Cu4Ge2TeSSe4 (Cm)

Cu4Ge2TeSSe4 was built from Cu2GeSSe2 (Cmc21) by making a 1 + 1 superlattice of S and Te (001) planes (on the ordered crystal's own axes).

VASP relaxed the cell in r2SCAN, with PBE PAW potentials (S, Cu, Ge_d, Se, Te), a 500 eV cutoff, Gaussian smearing of 0.02 eV. That geometry also served for the hybrid HSE06 (VASP). A copy was also relaxed with PBEsol (VASP).

Computing times, on virtual CPUs of a shared Intel Xeon server
Method | k-points | One run
r2SCAN (VASP) | 4×5×5 | not given
PBEsol (VASP) | 4×5×5 | not given
rSCAN (GPAW) | 4×5×5 | 11 min on 8 CPUs
HSE06 (VASP) | 3×3×3 | not given
HSEsol (VASP) | 3×3×3 | not given
One run is the wall time to compute the 12-atom cell from scratch, at fixed geometry with those k-points, plus any analysis of its bands, orbitals and charges, which differs between methods.

Spin-orbit coupling is left out of the properties listed below, though the crystal holds Te. The formation energy's elemental references include the S8 molecule. Optical values are for the mean permittivity over polarisations, from direct transitions, broadened by 0.1 eV or more, and lack excitons, local fields and phonons. They have a k-mesh of their own (6×8×8), which can leave them a few per cent off. For HSE06 they come from the transitions of r2SCAN, all moved by the difference between the direct gaps, which can jump by a few tenths of an eV where that gap changes its k-point or its bands. The onset of absorption is not the band gap. In tests on known crystals, it was typically 23% too low in PBEsol and 8% too low in r2SCAN, but 9% too high with the hybrid HSE06.

The crystal is monoclinic (Cm). Its primitive cell in POSCAR format:
Cu4Ge2TeSSe4
1.0
0.0141 -0.0245 -6.5225
3.4011 -5.9182 -0.0296
-6.7967 0.0304 0.0148
Te S Cu Ge Se
1 1 4 2 4
Direct
0.8752 0.3235 0
0.3634 0.6734 0
0.0136 0.9795 0.6477
0.4987 0.9842 0.3088
0.0136 0.3317 0.3523
0.4987 0.6754 0.6912
0.4679 0.3391 0
0.9975 0.6879 0
0.3785 0.9983 0.6586
0.8715 0.0014 0.3353
0.3785 0.3397 0.3414
0.8715 0.6661 0.6647

At 0 K, the machine-learned potential PET-OMat-S finds no imaginary vibration at the zone centre.

Property | Method and value
Band gap (eV) | r2SCAN gives 0.26, HSE06 gives 0.79, PBEsol gives 0.03
Formation energy (eV/atom) | r2SCAN gives −0.262, PBEsol gives −0.195
Volume per atom (Å³) | r2SCAN gives 21.81, PBEsol gives 21.40
Onset of strong absorption (10 per μm), in eV | r2SCAN gives 1.08, HSE06 gives 1.47, PBEsol gives 0.89

The r2SCAN gap is so narrow that the bands may be crossed or inverted.